Relaxed structures: PtTe2

One point defect at a time was put into PtTe2: Te-on-Pt antisite; O interstitial; H interstitial. The perfect cell has 27 atoms. Its lattice was held, and the atoms relaxed.

A neutral Te-on-Pt antisite in PtTe2 (P-3m1), 27-atom cell, relaxed in r2SCAN+D3(BJ):
{"group": "R-3m", "cell": {"a": 12.125, "c": 15.773}, "sites": [["Pt", "6c", 0, 0, 0.3341], ["Pt", "18f", 0, 0.3358, 0], ["Te", "3a", 0, 0, 0], ["Te", "18h", 0.0915, 0.5458, 0.5718], ["Te", "18h", 0.1102, 0.2204, 0.5776], ["Te", "18h", 0.1111, 0.2222, 0.2479]]}

A neutral O interstitial in PtTe2 (P-3m1), 27-atom cell, relaxed in r2SCAN+D3(BJ):
{"group": "R3m", "cell": {"a": 12.125, "c": 15.773}, "sites": [["O", "3a", 0, 0, 0.0759], ["Pt", "9b", 0.1078, 0.5539, 0.5547], ["Pt", "9b", 0.1103, 0.5552, 0.8951], ["Pt", "9b", 0.111, 0.222, 0.5581], ["Te", "3a", 0, 0, 0.3133], ["Te", "3a", 0, 0, 0.6451], ["Te", "3a", 0, 0, 0.9565], ["Te", "9b", 0.2194, 0.1097, 0.1422], ["Te", "9b", 0.22, 0.4401, 0.4669], ["Te", "9b", 0.2217, 0.4434, 0.1399], ["Te", "18c", 0, 0.3309, 0.9772]]}

A neutral H interstitial in PtTe2 (P-3m1), 27-atom cell, relaxed in r2SCAN+D3(BJ):
28
Lattice="0 7.0005 5.2576 -6.0626 3.5003 -5.2576 -6.0626 -3.5003 5.2576" pbc="T T T"
Pt -6.064 3.499 -5.224
Te -6.036 1.183 -1.357
Te -2.02 1.167 -1.395
Te -7.993 4.719 -1.367
Te -10.094 1.214 -1.272
Te -3.976 4.695 -1.347
Te -6.005 8.21 -1.347
Pt -8.046 0.025 0.024
Pt -4.025 0.009 0.002
Pt -6 3.53 -0.006
Pt -2.023 3.499 0.034
Pt -9.973 3.576 0.011
Pt -8.026 7.04 -0.006
H -10.859 3.064 1.28
Te -4.049 2.339 1.362
Te -8.005 2.37 1.36
Te -6.005 5.867 1.376
Te -0.351 2.13 1.587
Te -8.036 4.694 3.914
Te -4.014 4.681 3.9
Te -6.016 1.151 3.986
Pt -10.054 3.529 5.269
Pt -6.022 3.52 5.282
Te -8.046 2.358 6.641
Te -3.971 2.383 6.617
Te -2.019 5.824 6.619
Te -10.064 5.854 6.641
Te -6.033 5.85 6.642

A neutral H interstitial in PtTe2 (P-3m1), 27-atom cell, relaxed in PBE+D3(BJ):
28
Lattice="0 7.0269 5.0779 -6.0855 3.5135 -5.0779 -6.0855 -3.5135 5.0779" pbc="T T T"
Pt -6.082 3.509 -5.07
Te -6.057 1.187 -1.353
Te -2.03 1.17 -1.397
Te -4.007 4.703 -1.355
Te -6.045 8.232 -1.355
Te -10.124 1.217 -1.285
Te -8.047 4.723 -1.339
Pt -8.075 0.019 0.015
Pt -4.037 0.011 0.003
Pt -6.03 3.536 0.003
Pt -2.031 3.518 0.008
Pt -10.029 3.579 0.035
Pt -8.067 7.063 0.003
Te -4.055 2.349 1.361
Te -8.035 2.36 1.37
H -10.82 3.122 1.388
Te -6.035 5.884 1.368
Te -0.318 2.158 1.524
Te -8.072 4.709 3.723
Te -4.028 4.701 3.725
Te -6.036 1.163 3.793
Pt -10.103 3.536 5.07
Pt -6.049 3.537 5.093
Te -8.084 2.367 6.436
Te -4.002 2.402 6.448
Te -10.106 5.869 6.436
Te -2.021 5.853 6.439
Te -6.054 5.874 6.455
